Computed properties of V2Zn5Pt (C222)

This crystal was derived from VAl3 (I4/mmm) by replacing 83.3% of the Al by Zn in an ordered pattern, then replacing Al by Pt.

Method
We optimised the atoms and lattice with plane-wave r2SCAN in our DFT code, keeping the symmetry. For comparison we relaxed it with the hybrid HSE06 (our DFT code) and PBEsol (our DFT code).

Computing times, on virtual CPUs of a shared AMD EPYC server
Method | k-points | One run
r2SCAN (our DFT code) | 8×8×7 | 2.1 min on 2 CPUs
PBEsol (our DFT code) | 8×8×7 | 2.4 min on 1 CPU
r2SCAN (our DFT code, second run) | 8×8×7 | 2.9 min on 1 CPU
v2-sregTM (VASP) | 8×8×7 | not given
HSE06 (our DFT code) | 7×7×6 | 3.5 min on 8 CPUs
HSE12s (our DFT code) | 7×7×6 | 3.1 min on 8 CPUs
PBEsol+DMFT (w2dynamics) | 8×8×6 | not given
One run is the wall time to compute the 8-atom cell from scratch, at fixed geometry with those k-points, plus any analysis of its bands, orbitals and charges, which differs between methods. DMFT's k-points and times are for primitive cells, which can have fewer atoms, and one run covers its bands and all the iterations of its loop.

r2SCAN tends to overstate a metal's moments. HSE06 tends to make a metal's bands too wide and its moments too large, so a GGA is often nearer to measurement. The density of states is a broadened average over interpolated bands, and can be 20% or more from the value at the Fermi level itself. The spins were started parallel, and another order may lie lower.

Structure
data_V2Zn5Pt
_symmetry_space_group_name_H-M 'C222'
_symmetry_Int_Tables_number 21
_cell_length_a 5.664
_cell_length_b 7.049
_cell_length_c 5.69
_cell_angle_alpha 90
_cell_angle_beta 90
_cell_angle_gamma 90
loop_
_atom_site_label
_atom_site_fract_x
_atom_site_fract_y
_atom_site_fract_z
Zn1 0.25 0.25 0.2579
Zn2 0 0 0.5
Zn3 0 0.5 0
Zn4 0 0.5 0.5
Pt1 0 0 0
V1 0.25 0.75 0.2448

Properties
Property | r2SCAN | HSE06 | PBEsol
Formation energy (eV/atom) | −0.125 | −0.221 | −0.052
Spin moment per atom (μB) | 0.52 | 0.57 | 0.33
Volume per atom (Å³) | 14.20 | 14.85 | 13.75
Bulk modulus (GPa) | n/a | n/a | 129
Density of states at E_F (states/eV per atom) | 0.58 | 0.31 | 0.78
Shear modulus (GPa) | n/a | n/a | 32

It has no band gap in r2SCAN, and the states at the Fermi level are mainly V d. It has none in HSE06 either. Dynamical mean-field theory (PBEsol+DMFT in w2dynamics; U = 4.9 eV and J = 0.64 eV on V d) describes the paramagnet at 600 K. Such results depend on U and J. The paramagnet is a bad metal, in which d electrons of V scatter too strongly to form quasiparticles, so it has no mass enhancement. It has unscreened d moments of up to 2.3 μB.

Stability
At 0 K, r2SCAN finds no imaginary vibration at the zone centre.